Relaxed structures: Ga2AlN3

A uniaxial stress strained Ga2AlN3 along [010]. Positive strain is tensile. Indices refer to the conventional cell of the ordered crystal (Imm2). On the cubic axes of the simpler crystal in which Al and Ga aren't told apart, [010] is of the type <110>. The atoms and the rest of the lattice relaxed, so that the only stress is the imposed one.

Ga2AlN3 (Imm2), relaxed in r2SCAN+rVV10+SOC:
{"group": "Imm2", "cell": {"a": 3.145, "b": 9.435, "c": 4.443}, "sites": [["Al", "2a", 0, 0, 0.9992], ["Ga", "4d", 0, 0.3341, 0.0003], ["N", "2b", 0, 0.5, 0.2626], ["N", "4d", 0, 0.1628, 0.2438]]}

Ga2AlN3 (Imm2), -1% uniaxial strain along [010], relaxed in r2SCAN:
{"group": "Imm2", "cell": {"a": 3.148, "b": 9.358, "c": 4.477}, "sites": [["Al", "2a", 0, 0, 0.0013], ["Ga", "4d", 0, 0.3342, 0.0004], ["N", "2b", 0, 0.5, 0.7369], ["N", "4d", 0, 0.1627, 0.7555]]}

Ga2AlN3 (Imm2), -1% uniaxial strain along [010], relaxed in PBEsol:
{"group": "Imm2", "cell": {"a": 3.151, "b": 9.364, "c": 4.479}, "sites": [["Al", "2a", 0, 0, 0.9986], ["Ga", "4d", 0, 0.3341, 0.9995], ["N", "2b", 0, 0.5, 0.2625], ["N", "4d", 0, 0.163, 0.2449]]}

Ga2AlN3 (Imm2), -1% uniaxial strain along [010], relaxed in r2SCAN+rVV10+SOC:
{"group": "Imm2", "cell": {"a": 3.142, "b": 9.341, "c": 4.469}, "sites": [["Al", "2a", 0, 0, 0.9987], ["Ga", "4d", 0, 0.3341, 0.9996], ["N", "2b", 0, 0.5, 0.2631], ["N", "4d", 0, 0.1628, 0.2446]]}

Ga2AlN3 (Imm2), +1% uniaxial strain along [010], relaxed in r2SCAN:
{"group": "Imm2", "cell": {"a": 3.154, "b": 9.547, "c": 4.425}, "sites": [["Al", "2a", 0, 0, 0.9997], ["Ga", "4d", 0, 0.3341, 0.001], ["N", "2b", 0, 0.5, 0.2622], ["N", "4d", 0, 0.1628, 0.2431]]}

Ga2AlN3 (Imm2), +1% uniaxial strain along [010], relaxed in PBEsol:
{"group": "Imm2", "cell": {"a": 3.157, "b": 9.553, "c": 4.426}, "sites": [["Al", "2a", 0, 0, 0.9997], ["Ga", "4d", 0, 0.3341, 0.001], ["N", "2b", 0, 0.5, 0.2615], ["N", "4d", 0, 0.163, 0.2434]]}

Ga2AlN3 (Imm2), +1% uniaxial strain along [010], relaxed in r2SCAN+rVV10+SOC:
{"group": "Imm2", "cell": {"a": 3.149, "b": 9.53, "c": 4.416}, "sites": [["Al", "2a", 0, 0, 0.9997], ["Ga", "4d", 0, 0.3341, 0.001], ["N", "2b", 0, 0.5, 0.2621], ["N", "4d", 0, 0.1628, 0.2431]]}

Ga2AlN3 (Imm2), +2% uniaxial strain along [010], relaxed in r2SCAN:
{"group": "Imm2", "cell": {"a": 3.158, "b": 9.641, "c": 4.398}, "sites": [["Al", "2a", 0, 0, 0.0002], ["Ga", "4d", 0, 0.334, 0.0017], ["N", "2b", 0, 0.5, 0.2617], ["N", "4d", 0, 0.1628, 0.2424]]}

Ga2AlN3 (Imm2), +2% uniaxial strain along [010], relaxed in PBEsol:
{"group": "Imm2", "cell": {"a": 3.16, "b": 9.648, "c": 4.398}, "sites": [["Al", "2a", 0, 0, 0.9997], ["Ga", "4d", 0, 0.334, 0.9983], ["N", "2b", 0, 0.5, 0.739], ["N", "4d", 0, 0.1631, 0.7573]]}

Ga2AlN3 (Imm2), +2% uniaxial strain along [010], relaxed in r2SCAN+rVV10+SOC:
{"group": "Imm2", "cell": {"a": 3.152, "b": 9.624, "c": 4.388}, "sites": [["Al", "2a", 0, 0, 0.0002], ["Ga", "4d", 0, 0.334, 0.0017], ["N", "2b", 0, 0.5, 0.2616], ["N", "4d", 0, 0.1628, 0.2424]]}

Ga2AlN3 (Imm2), +2% uniaxial strain along [010], other dimensions held, relaxed in r2SCAN:
{"group": "Imm2", "cell": {"a": 3.151, "b": 9.641, "c": 4.451}, "sites": [["Al", "2a", 0, 0, 0.0004], ["Ga", "4d", 0, 0.334, 0.0017], ["N", "2b", 0, 0.5, 0.2614], ["N", "4d", 0, 0.1628, 0.2424]]}

Ga2AlN3 (Imm2), +2% uniaxial strain along [010], other dimensions held, relaxed in PBEsol:
{"group": "Imm2", "cell": {"a": 3.154, "b": 9.648, "c": 4.453}, "sites": [["Al", "2a", 0, 0, 0.0004], ["Ga", "4d", 0, 0.334, 0.0017], ["N", "2b", 0, 0.5, 0.2607], ["N", "4d", 0, 0.163, 0.2427]]}

Ga2AlN3 (Imm2), +2% uniaxial strain along [010], other dimensions held, relaxed in r2SCAN+rVV10+SOC:
{"group": "Imm2", "cell": {"a": 3.145, "b": 9.624, "c": 4.443}, "sites": [["Al", "2a", 0, 0, 0.0004], ["Ga", "4d", 0, 0.334, 0.0018], ["N", "2b", 0, 0.5, 0.2613], ["N", "4d", 0, 0.1628, 0.2424]]}
